Ta8Si3C (P-3m1)

This crystal was built from Ta2C (P-3m1) by replacing 75% of the C by Si in an ordered pattern.

How was it computed?
We optimised the atoms and lattice with plane-wave r2SCAN, keeping the symmetry. For comparison we relaxed it with the hybrid HSE06 and PBEsol.

Computing times, on virtual CPUs of a shared AMD EPYC server
Method | k-points | One run
r2SCAN | 7×6×6 | 62 s on 1 CPU
PBEsol | 7×6×6 | 26 s on 1 CPU
r2SCAN+SOC | 7×6×6 | 71 s on 2 CPUs
HSE06 | 7×6×6 | 45 s on 8 CPUs
One run is the wall time to compute the 12-atom cell from scratch, at fixed geometry with those k-points, plus any analysis of its bands, orbitals and charges, which differs between methods.

The formation energy's elemental references include diamond-cubic C. HSE06 tends to make a metal's bands too wide and its moments too large, so a GGA is often nearer to measurement. The density of states is a broadened average over interpolated bands, and can be 20% or more from the value at the Fermi level itself.

Where are the atoms?
The crystal is trigonal (P-3m1). Its primitive cell in extended XYZ format, in Å:
12
Lattice="0 0 5.1631 6.688 0 0 -3.344 5.792 0" pbc="T T T"
Si 0 0 0
Si -1.672 2.896 0
Si 3.344 0 0
C 1.672 2.896 0
Ta 0.124 2.002 1.439
Ta -1.672 4.827 1.581
Ta 3.22 2.002 1.439
Ta 1.672 4.684 1.439
Ta 1.672 1.108 3.724
Ta 0.124 3.79 3.724
Ta 5.016 0.965 3.582
Ta 3.22 3.79 3.724

What is known of its stability?
At 0 K, r2SCAN finds no imaginary vibration at the zone centre, though the machine-learned potential SevenNet-l3i5 finds almost no stiffness against one strain. Its r2SCAN energy of mixing from Ta2C and Ta2Si in the P-3m1 structure is +140 meV/atom.

What does the calculation predict?
Formation energy (eV/atom): r2SCAN gives −0.042, HSE06 gives −0.089, PBEsol gives −0.030
Volume per atom (Å³): r2SCAN gives 16.67, HSE06 gives 16.61, PBEsol gives 16.37
Bulk modulus (GPa): PBEsol gives 192
Density of states within 0.4 eV of E_F (states/eV per atom): r2SCAN gives 0.45, HSE06 gives 0.36, PBEsol gives 0.50

It has no band gap in r2SCAN, and the states at the Fermi level are mainly Ta d. It has none in HSE06 either.